Nb3CuAu2Zn6 (Cmmm)

Nb3CuAu2Zn6 was built from NbCuZn2 (P4/mmm) by replacing 66.7% of the Cu by Au in an ordered pattern.

The DFT code relaxed the cell in r2SCAN, with the DFT code's soft PAW datasets, plane waves to 500 eV, Gaussian smearing of 0.1 eV. A copy was also relaxed with the hybrid HSE06, PBEsol and the machine-learned potential MACE-MPA-0.

Computing times, on virtual CPUs of a shared AMD EPYC server
Method | k-points | One run
r2SCAN | 8×8×5 | 2.3 min on 1 CPU
PBEsol | 8×8×5 | 93 s on 1 CPU
r2SCAN+SOC | 8×8×5 | 2 min on 4 CPUs
HSE06 | 8×8×5 | 87 s on 12 CPUs
MACE-MPA-0 | n/a | under 1 s on 1 CPU
PBEsol+DMFT (w2dynamics) | 10×10×4 | not given
One run is the wall time to compute the 12-atom cell from scratch, at fixed geometry with those k-points, plus any analysis of its bands, orbitals and charges, which differs between methods. DMFT's k-points and times are for primitive cells, which can have fewer atoms, and one run covers its bands and all the iterations of its loop.

HSE06 tends to make a metal's bands too wide and its moments too large, so a GGA is often nearer to measurement. The density of states is a broadened average over interpolated bands, and can be 20% or more from the value at the Fermi level itself.

data_Nb3CuAu2Zn6
_symmetry_space_group_name_H-M 'Cmmm'
_symmetry_Int_Tables_number 65
_cell_length_a 3.997
_cell_length_b 12.133
_cell_length_c 7.559
_cell_angle_alpha 90
_cell_angle_beta 90
_cell_angle_gamma 90
loop_
_atom_site_label
_atom_site_fract_x
_atom_site_fract_y
_atom_site_fract_z
Au1 0 0.1595 0.5
Cu1 0 0.5 0.5
Zn1 0 0.3359 0.2635
Zn2 0 0 0.2623
Nb1 0 0.1668 0
Nb2 0 0.5 0

At 0 K, r2SCAN finds no imaginary vibration at the zone centre. Its r2SCAN energy of mixing from NbCuZn2 and NbAuZn2 in the P4/mmm structure is −5 meV/atom.

Property | Method and value
Formation energy (eV/atom) | r2SCAN gives −0.156, HSE06 gives −0.161, PBEsol gives −0.142, MACE-MPA-0 gives −0.145
Volume per atom (Å³) | r2SCAN gives 15.28, HSE06 gives 15.53, PBEsol gives 14.97, MACE-MPA-0 gives 15.59
Bulk modulus (GPa) | PBEsol gives 151, MACE-MPA-0 gives 135
Density of states within 0.4 eV of E_F (states/eV per atom) | r2SCAN gives 0.38, HSE06 gives 0.33, PBEsol gives 0.40
Shear modulus (GPa) | PBEsol gives 55, MACE-MPA-0 gives 48
Debye temperature from elasticity (K) | PBEsol gives 311, MACE-MPA-0 gives 292

It has no band gap in r2SCAN. It has none in HSE06 either. Dynamical mean-field theory (PBEsol+DMFT in w2dynamics; U = 3 eV and J = 0.48 eV on Nb d) describes the paramagnet at 600 K. Such results depend on U and J. The paramagnet is a Fermi liquid. It has a mass enhancement of 1.1 and no large unscreened d moment.